Relaxed structures: As2Se3

Biaxial strain was applied to a sheet of As2Se3 in its plane. Positive strain is tensile. Only the atoms relaxed in the strained cells.

A sheet of As2Se3, relaxed in r2SCAN (VASP):
10
Lattice="9.716 0 0 0 3.7314 0 0 0 18.8447" pbc="T T F"
Se 7.03 0 6.454
As 5.798 1.866 7.594
Se 0.561 1.866 7.809
As 8.712 0 8.811
Se 3.526 0 9.119
Se 6.908 1.866 9.726
As 1.723 1.866 10.034
Se 0.158 0 11.035
As 4.637 0 11.251
Se 3.404 1.866 12.39

A sheet of As2Se3, relaxed in LDA (SIESTA):
10
Lattice="9.3704 0 0 0 3.7457 0 0 0 18.8447" pbc="T T F"
Se 6.732 0 6.56
Se 0.501 1.873 7.748
As 5.403 1.873 7.696
As 8.363 0 8.76
Se 3.456 0 8.994
Se 6.608 1.873 9.85
As 1.7 1.873 10.085
Se 0.192 0 11.097
As 4.66 0 11.149
Se 3.331 1.873 12.284

A sheet of As2Se3, -1.2% biaxial strain in its plane, relaxed in r2SCAN (VASP):
10
Lattice="9.5958 0 0 0 3.6865 0 0 0 18.8447" pbc="T T F"
Se 6.925 0 6.392
As 5.684 1.843 7.533
Se 0.624 1.843 7.816
As 8.604 0 8.78
Se 3.507 0 9.174
Se 6.798 1.843 9.671
As 1.701 1.843 10.065
Se 0.086 0 11.029
As 4.621 0 11.312
Se 3.381 1.843 12.452

A sheet of As2Se3, -1.2% biaxial strain in its plane, relaxed in PBEsol (GPAW):
10
Lattice="9.2753 0 0 0 3.6715 0 0 0 18.8447" pbc="T T F"
Se 6.672 0 6.549
As 5.359 1.836 7.682
Se 0.532 1.836 7.775
As 8.278 0 8.759
Se 3.423 0 9.034
Se 6.538 1.836 9.811
As 1.683 1.836 10.086
Se 0.154 0 11.07
As 4.603 0 11.162
Se 3.289 1.836 12.296

A sheet of As2Se3, +1.2% biaxial strain in its plane, relaxed in r2SCAN (VASP):
10
Lattice="9.8289 0 0 0 3.7761 0 0 0 18.8447" pbc="T T F"
Se 7.129 0 6.504
As 5.905 1.888 7.642
Se 0.507 1.888 7.807
As 8.813 0 8.837
Se 3.544 0 9.077
Se 7.012 1.888 9.767
As 1.742 1.888 10.008
Se 0.22 0 11.038
As 4.65 0 11.203
Se 3.427 1.888 12.34

A sheet of As2Se3, +1.2% biaxial strain in its plane, relaxed in PBEsol (GPAW):
10
Lattice="9.5006 0 0 0 3.7606 0 0 0 18.8447" pbc="T T F"
Se 6.845 0 6.636
Se 0.415 1.88 7.781
As 5.549 1.88 7.758
As 8.465 0 8.823
Se 3.492 0 8.961
Se 6.711 1.88 9.884
As 1.739 1.88 10.022
Se 0.288 0 11.064
As 4.655 0 11.086
Se 3.359 1.88 12.209

A sheet of As2Se3, +2.4% biaxial strain in its plane, relaxed in r2SCAN (VASP):
10
Lattice="9.9455 0 0 0 3.8208 0 0 0 18.8447" pbc="T T F"
Se 7.231 0 6.549
As 6.02 1.91 7.684
Se 0.458 1.91 7.807
As 8.921 0 8.861
Se 3.559 0 9.041
Se 7.122 1.91 9.804
As 1.76 1.91 9.984
Se 0.277 0 11.038
As 4.661 0 11.161
Se 3.45 1.91 12.296

A sheet of As2Se3, +2.4% biaxial strain in its plane, relaxed in PBEsol (GPAW):
10
Lattice="9.6133 0 0 0 3.8052 0 0 0 18.8447" pbc="T T F"
Se 6.933 0 6.68
Se 0.355 1.903 7.787
As 5.641 1.903 7.792
Se 3.533 0 8.929
As 8.557 0 8.852
Se 6.791 1.903 9.916
As 1.767 1.903 9.992
Se 0.356 0 11.058
As 4.684 0 11.053
Se 3.391 1.903 12.165

A sheet of As2Se3, +2.4% biaxial strain in its plane, relaxed in LDA (SIESTA):
10
Lattice="9.5935 0 0 0 3.8357 0 0 0 18.8447" pbc="T T F"
Se 6.897 0 6.646
Se 0.38 1.918 7.761
As 5.585 1.918 7.764
As 8.542 0 8.829
Se 3.534 0 8.926
Se 6.769 1.918 9.918
As 1.761 1.918 10.015
Se 0.329 0 11.084
As 4.718 0 11.08
Se 3.406 1.918 12.199
